Relaxed structures: Ca3GeO

In Ca3GeO, every Ca atom was replaced by Mg, Cd or Pb. Each began in the structure of Ca3GeO, and the atoms and the lattice relaxed within its symmetry.

Mg3GeO (Pm-3m), relaxed in PBEsol:
{"group": "Pm-3m", "cell": {"a": 4.209}, "sites": [["Ge", "1a", 0, 0, 0], ["Mg", "3c", 0, 0.5, 0.5], ["O", "1b", 0.5, 0.5, 0.5]]}

Cd3GeO (Pm-3m), unstable to distortion according to a learned potential, relaxed in PBEsol:
{"group": "Pm-3m", "cell": {"a": 4.539}, "sites": [["Cd", "3c", 0, 0.5, 0.5], ["Ge", "1a", 0, 0, 0], ["O", "1b", 0.5, 0.5, 0.5]]}

Cd3GeO (Pm-3m), held on the lattice of Ca3GeO, relaxed in r2SCAN:
{"group": "Pm-3m", "cell": {"a": 4.704}, "sites": [["Cd", "3c", 0, 0.5, 0.5], ["Ge", "1a", 0, 0, 0], ["O", "1b", 0.5, 0.5, 0.5]]}

Cd3GeO (Pm-3m), held on the lattice of Ca3GeO, relaxed in PBEsol:
{"group": "Pm-3m", "cell": {"a": 4.67}, "sites": [["Cd", "3c", 0, 0.5, 0.5], ["Ge", "1a", 0, 0, 0], ["O", "1b", 0.5, 0.5, 0.5]]}
